Ti3Mn3O (P31m)

Ti3Mn3O was derived from Ti6O (P-31m) by making a 1 + 1 superlattice of Ti and Mn (0001) planes.

VASP relaxed the cell in PBEsol, with PBE PAW potentials (O, Ti_sv, Mn_pv), a 520 eV cutoff, Gaussian smearing of 0.1 eV. That geometry also served for r2SCAN (VASP) and GAM (VASP). A copy was also relaxed with the machine-learned potential MACE-MPA-0.

Computing times, on virtual CPUs of a shared Intel Xeon server
Method | k-points | One run
PBEsol (VASP) | 8×9×9 | not given
GAM (VASP) | 8×9×9 | not given
r2SCAN (VASP) | 8×9×9 | not given
HSE06 (VASP) | 5×5×5 | not given
MACE-MPA-0 | n/a | under 1 s on 1 CPU
PBEsol+DMFT (w2dynamics) | 8×8×8 | 7.9 min on 8 CPUs
One run is the wall time to compute the 7-atom cell from scratch, at fixed geometry with those k-points, plus any analysis of its bands, orbitals and charges, which differs between methods. DMFT's k-points and times are for primitive cells, which can have fewer atoms, and one run covers its bands and all the iterations of its loop.

The formation energy's elemental references include antiferromagnetic fcc Mn. GAM is a nonseparable gradient functional of the Minnesota family, made for molecules, including those with transition metals. The density of states is a broadened average over interpolated bands, and can be 20% or more from the value at the Fermi level itself. The spins were started parallel, and another order may lie lower.

Formation energy (eV/atom): PBEsol gives −0.483
Spin moment per atom (μB): PBEsol gives 1.06, r2SCAN gives 1.19, GAM gives 1.21
Volume per atom (Å³): PBEsol gives 12.98, MACE-MPA-0 gives 15.74
Bulk modulus (GPa): MACE-MPA-0 gives 89
Density of states within 0.4 eV of E_F (states/eV per atom): PBEsol gives 1.04, r2SCAN gives 0.65, GAM gives 0.78

It has no band gap in PBEsol, and the states at the Fermi level are mainly Mn d and Ti d. Dynamical mean-field theory (PBEsol+DMFT in w2dynamics; U = 6.8 eV and J = 0.76 eV on Mn d; U = 4.6 eV and J = 0.57 eV on Ti d; a static U of 8 eV on O p) describes the paramagnet at 600 K. Such results depend on U and J, and some true Mott insulators stay metals. The paramagnet is a bad metal, in which d electrons of Mn scatter too strongly to form quasiparticles, so it has no mass enhancement. It has unscreened d moments of up to 2.7 μB.

At 0 K, MACE-MPA-0 finds no imaginary vibration in a supercell of 56 atoms.

data_Ti3Mn3O
_symmetry_space_group_name_H-M 'P31m'
_symmetry_Int_Tables_number 157
_cell_length_a 4.88
_cell_length_b 4.88
_cell_length_c 4.407
_cell_angle_alpha 90
_cell_angle_beta 90
_cell_angle_gamma 120
loop_
_atom_site_label
_atom_site_fract_x
_atom_site_fract_y
_atom_site_fract_z
O1 0 0 0.0014
Mn1 0 0.6594 0.7398
Ti1 0 0.3378 0.2597